Relaxed structures: MoN

In MoN, every Mo atom was replaced by Hf, Ta or W. Each began in the structure of MoN, and the atoms and the lattice relaxed within its symmetry.

HfN (P63/mmc), relaxed in PBEsol (GPAW) (doubtful):
{"group": "P6_3/mmc", "cell": {"a": 3.12, "c": 5.642}, "sites": [["Hf", "2a", 0, 0, 0], ["N", "2d", "1/3", "2/3", 0.75]]}
